Relaxed structures: Ca2RuZn3

In Ca2RuZn3, one Ca atom in 8 was replaced by Li, La or Eu. All runs used one cell of 24 atoms, in which the atoms and the lattice relaxed.

Ca2RuZn3 (R-3m), relaxed in PBEsol (our DFT code):
{"group": "R-3m", "cell": {"a": 5.397, "c": 12.95}, "sites": [["Ca", "6c", 0, 0, 0.3722], ["Ru", "3a", 0, 0, 0], ["Zn", "9d", 0, 0.5, 0.5]]}

Ca2RuZn3 (R-3m), relaxed in SG4 (VASP):
{"group": "R-3m", "cell": {"a": 5.415, "c": 12.969}, "sites": [["Ca", "6c", 0, 0, 0.3723], ["Ru", "3a", 0, 0, 0], ["Zn", "9d", 0, 0.5, 0.5]]}

Li substituting for Ca in Ca2RuZn3 (R-3m), 1 in 8, relaxed in PBEsol (our DFT code):
{"group": "R3m", "cell": {"a": 10.796, "c": 12.713}, "sites": [["Ca", "3a", 0, 0, 0.616], ["Ca", "9b", 0.0009, 0.5004, 0.3726], ["Ca", "9b", 0.1721, 0.3442, 0.9643], ["Li", "3a", 0, 0, 0.3653], ["Ru", "3a", 0, 0, 0.0009], ["Ru", "9b", 0.1672, 0.3343, 0.3336], ["Zn", "9b", 0.0819, 0.1638, 0.1702], ["Zn", "9b", 0.1647, 0.0824, 0.8327], ["Zn", "18c", 0.0008, 0.2487, 0.4996]]}

Li substituting for Ca in Ca2RuZn3 (R-3m), 1 in 8, relaxed in r2SCAN (our DFT code):
{"group": "R3m", "cell": {"a": 10.909, "c": 12.758}, "sites": [["Ca", "3a", 0, 0, 0.6149], ["Ca", "9b", 0.0011, 0.5005, 0.3725], ["Ca", "9b", 0.1722, 0.3445, 0.9646], ["Li", "3a", 0, 0, 0.3644], ["Ru", "3a", 0, 0, 0.0009], ["Ru", "9b", 0.1671, 0.3341, 0.3338], ["Zn", "9b", 0.0818, 0.1635, 0.1703], ["Zn", "9b", 0.1644, 0.0822, 0.8327], ["Zn", "18c", 0.0009, 0.2491, 0.4997]]}

Li substituting for Ca in Ca2RuZn3 (R-3m), 1 in 8, relaxed in HSE06 (our DFT code):
{"group": "R3m", "cell": {"a": 11.081, "c": 12.716}, "sites": [["Ca", "3a", 0, 0, 0.614], ["Ca", "9b", 0.0009, 0.5005, 0.3721], ["Ca", "9b", 0.1725, 0.345, 0.9651], ["Li", "3a", 0, 0, 0.3633], ["Ru", "3a", 0, 0, 0.0016], ["Ru", "9b", 0.1674, 0.3348, 0.3337], ["Zn", "9b", 0.082, 0.164, 0.1707], ["Zn", "9b", 0.1642, 0.0821, 0.8326], ["Zn", "18c", 0.0011, 0.2496, 0.4997]]}

La substituting for Ca in Ca2RuZn3 (R-3m), 1 in 8, relaxed in PBEsol (our DFT code):
{"group": "R3m", "cell": {"a": 10.776, "c": 13.074}, "sites": [["Ca", "3a", 0, 0, 0.632], ["Ca", "9b", 0.004, 0.502, 0.6272], ["Ca", "9b", 0.1671, 0.3342, 0.7058], ["La", "3a", 0, 0, 0.3723], ["Ru", "3a", 0, 0, 0.9977], ["Ru", "9b", 0.0033, 0.5016, 0.0004], ["Zn", "9b", 0.0834, 0.1668, 0.1638], ["Zn", "9b", 0.1686, 0.0843, 0.8331], ["Zn", "18c", 0.0825, 0.4144, 0.1679]]}

La substituting for Ca in Ca2RuZn3 (R-3m), 1 in 8, relaxed in SG4 (VASP):
{"group": "R3m", "cell": {"a": 10.809, "c": 13.091}, "sites": [["Ca", "3a", 0, 0, 0.632], ["Ca", "9b", 0.0039, 0.5019, 0.6271], ["Ca", "9b", 0.1671, 0.3342, 0.7059], ["La", "3a", 0, 0, 0.3724], ["Ru", "3a", 0, 0, 0.9977], ["Ru", "9b", 0.0036, 0.5018, 0.0003], ["Zn", "9b", 0.0833, 0.1666, 0.164], ["Zn", "9b", 0.1686, 0.0843, 0.8331], ["Zn", "18c", 0.0828, 0.4147, 0.1678]]}

La substituting for Ca in Ca2RuZn3 (R-3m), 1 in 8, relaxed in r2SCAN (our DFT code):
{"group": "R3m", "cell": {"a": 10.879, "c": 13.179}, "sites": [["Ca", "3a", 0, 0, 0.6327], ["Ca", "9b", 0.0041, 0.502, 0.6273], ["Ca", "9b", 0.1671, 0.3343, 0.7056], ["La", "3a", 0, 0, 0.3731], ["Ru", "3a", 0, 0, 0.9975], ["Ru", "9b", 0.0022, 0.5011, 0.0002], ["Zn", "9b", 0.0834, 0.1669, 0.1636], ["Zn", "9b", 0.1687, 0.0843, 0.8331], ["Zn", "18c", 0.0821, 0.414, 0.168]]}

La substituting for Ca in Ca2RuZn3 (R-3m), 1 in 8, relaxed in HSE06 (our DFT code):
{"group": "R3m", "cell": {"a": 10.991, "c": 13.256}, "sites": [["Ca", "3a", 0, 0, 0.6338], ["Ca", "9b", 0.0049, 0.5024, 0.6278], ["Ca", "9b", 0.1674, 0.3348, 0.7052], ["La", "3a", 0, 0, 0.3736], ["Ru", "3a", 0, 0, 0.9968], ["Ru", "9b", 0.0024, 0.5012, 0], ["Zn", "9b", 0.083, 0.166, 0.1643], ["Zn", "9b", 0.169, 0.0845, 0.8329], ["Zn", "18c", 0.0827, 0.4144, 0.1676]]}

Eu substituting for Ca in Ca2RuZn3 (R-3m), 1 in 8, spin-polarized, relaxed in PBEsol (our DFT code):
{"group": "R3m", "cell": {"a": 10.793, "c": 12.979}, "sites": [["Ca", "3a", 0, 0, 0.6294], ["Ca", "9b", 0.001, 0.5005, 0.6276], ["Ca", "9b", 0.1669, 0.3339, 0.7057], ["Eu", "3a", 0, 0, 0.3742], ["Ru", "3a", 0, 0, 0.9984], ["Ru", "9b", 0.0011, 0.5005, 0], ["Zn", "9b", 0.0831, 0.1663, 0.1656], ["Zn", "9b", 0.1675, 0.0837, 0.833], ["Zn", "18c", 0.0831, 0.4159, 0.1671]]}

Eu substituting for Ca in Ca2RuZn3 (R-3m), 1 in 8, spin-polarized, relaxed in r2SCAN (our DFT code):
{"group": "R3m", "cell": {"a": 10.899, "c": 13.078}, "sites": [["Ca", "3a", 0, 0, 0.6299], ["Ca", "9b", 0.0009, 0.5005, 0.6277], ["Ca", "9b", 0.1669, 0.3338, 0.7055], ["Eu", "3a", 0, 0, 0.3745], ["Ru", "3a", 0, 0, 0.9985], ["Ru", "9b", 0.1669, 0.3338, 0.3331], ["Zn", "9b", "1/12", 0.1667, 0.1654], ["Zn", "9b", 0.1673, 0.0837, 0.8331], ["Zn", "18c", 0.0825, 0.4155, 0.1671]]}

Eu substituting for Ca in Ca2RuZn3 (R-3m), 1 in 8, spin-polarized, relaxed in HSE06 (our DFT code):
{"group": "R3m", "cell": {"a": 11.056, "c": 13.116}, "sites": [["Ca", "3a", 0, 0, 0.6309], ["Ca", "9b", 0.0011, 0.5005, 0.628], ["Ca", "9b", 0.1669, 0.3338, 0.7048], ["Eu", "3a", 0, 0, 0.3748], ["Ru", "3a", 0, 0, 0.9991], ["Ru", "9b", 0.1682, 0.3365, 0.3329], ["Zn", "9b", 0.0837, 0.1674, 0.1652], ["Zn", "9b", 0.1668, 0.0834, 0.8334], ["Zn", "18c", 0.0002, 0.2515, 0.5003]]}
